Relaxed structures: MgAu2Ga

Biaxial strain was applied to MgAu2Ga in the (11-20) plane. Positive strain is tensile. The atoms and the rest of the lattice relaxed, so that the only stress is the imposed one.

MgAu2Ga (P63/mmc), relaxed in PBEsol (GPAW):
{"group": "P6_3/mmc", "cell": {"a": 4.384, "c": 8.651}, "sites": [["Au", "4f", "1/3", "2/3", 0.0898], ["Ga", "2a", 0, 0, 0], ["Mg", "2d", "1/3", "2/3", 0.75]]}

MgAu2Ga (P63/mmc), relaxed in WC (SIESTA):
{"group": "P6_3/mmc", "cell": {"a": 4.4, "c": 8.637}, "sites": [["Au", "4f", "1/3", "2/3", 0.0896], ["Ga", "2a", 0, 0, 0], ["Mg", "2d", "1/3", "2/3", 0.75]]}

MgAu2Ga (P63/mmc), +0.5% biaxial strain in the (11-20) plane, relaxed in r2SCAN (VASP):
{"group": "Cmcm", "cell": {"a": 4.356, "b": 7.621, "c": 8.743}, "sites": [["Au", "8f", 0, 0.3332, 0.0907], ["Ga", "4a", 0, 0, 0], ["Mg", "4c", 0, 0.3346, 0.75]]}

MgAu2Ga (P63/mmc), +0.5% biaxial strain in the (11-20) plane, relaxed in PBEsol (GPAW):
{"group": "Cmcm", "cell": {"a": 4.361, "b": 7.632, "c": 8.694}, "sites": [["Au", "8f", 0, 0.3331, 0.0901], ["Ga", "4a", 0, 0, 0], ["Mg", "4c", 0, 0.3347, 0.75]]}

MgAu2Ga (P63/mmc), +0.5% biaxial strain in the (11-20) plane, relaxed in WC (SIESTA):
{"group": "Cmcm", "cell": {"a": 4.377, "b": 7.658, "c": 8.68}, "sites": [["Au", "8f", 0, 0.333, 0.0899], ["Ga", "4a", 0, 0, 0], ["Mg", "4c", 0, 0.3347, 0.75]]}

MgAu2Ga (P63/mmc), +1% biaxial strain in the (11-20) plane, relaxed in r2SCAN (VASP):
{"group": "Cmcm", "cell": {"a": 4.335, "b": 7.659, "c": 8.786}, "sites": [["Au", "8f", 0, 0.3329, 0.0911], ["Ga", "4a", 0, 0, 0], ["Mg", "4c", 0, 0.3359, 0.75]]}

MgAu2Ga (P63/mmc), +1% biaxial strain in the (11-20) plane, relaxed in PBEsol (GPAW):
{"group": "Cmcm", "cell": {"a": 4.339, "b": 7.67, "c": 8.737}, "sites": [["Au", "8f", 0, 0.3328, 0.0905], ["Ga", "4a", 0, 0, 0], ["Mg", "4c", 0, 0.336, 0.75]]}

MgAu2Ga (P63/mmc), +1% biaxial strain in the (11-20) plane, relaxed in WC (SIESTA):
{"group": "Cmcm", "cell": {"a": 4.355, "b": 7.696, "c": 8.724}, "sites": [["Au", "8f", 0, 0.3327, 0.0902], ["Ga", "4a", 0, 0, 0], ["Mg", "4c", 0, 0.3359, 0.75]]}

MgAu2Ga (P63/mmc), +1.5% biaxial strain in the (11-20) plane, relaxed in r2SCAN (VASP):
{"group": "Cmcm", "cell": {"a": 4.315, "b": 7.697, "c": 8.83}, "sites": [["Au", "8f", 0, 0.3327, 0.0915], ["Ga", "4a", 0, 0, 0], ["Mg", "4c", 0, 0.3371, 0.75]]}

MgAu2Ga (P63/mmc), +1.5% biaxial strain in the (11-20) plane, relaxed in PBEsol (GPAW):
{"group": "Cmcm", "cell": {"a": 4.318, "b": 7.708, "c": 8.781}, "sites": [["Au", "8f", 0, 0.3325, 0.0909], ["Ga", "4a", 0, 0, 0], ["Mg", "4c", 0, 0.3372, 0.75]]}

MgAu2Ga (P63/mmc), +1.5% biaxial strain in the (11-20) plane, relaxed in WC (SIESTA):
{"group": "Cmcm", "cell": {"a": 4.334, "b": 7.735, "c": 8.767}, "sites": [["Au", "8f", 0, 0.3324, 0.0906], ["Ga", "4a", 0, 0, 0], ["Mg", "4c", 0, 0.3371, 0.75]]}

MgAu2Ga (P63/mmc), +1.5% biaxial strain in the (11-20) plane, other dimensions held, relaxed in r2SCAN (VASP):
{"group": "Cmcm", "cell": {"a": 4.378, "b": 7.697, "c": 8.83}, "sites": [["Au", "8f", 0, 0.3331, 0.0909], ["Ga", "4a", 0, 0, 0], ["Mg", "4c", 0, 0.3351, 0.75]]}

MgAu2Ga (P63/mmc), +1.5% biaxial strain in the (11-20) plane, other dimensions held, relaxed in PBEsol (GPAW):
{"group": "Cmcm", "cell": {"a": 4.384, "b": 7.708, "c": 8.781}, "sites": [["Au", "8f", 0, 0.333, 0.0903], ["Ga", "4a", 0, 0, 0], ["Mg", "4c", 0, 0.3352, 0.75]]}

MgAu2Ga (P63/mmc), +1.5% biaxial strain in the (11-20) plane, other dimensions held, relaxed in WC (SIESTA):
{"group": "Cmcm", "cell": {"a": 4.4, "b": 7.735, "c": 8.767}, "sites": [["Au", "8f", 0, 0.3328, 0.0901], ["Ga", "4a", 0, 0, 0], ["Mg", "4c", 0, 0.3354, 0.75]]}
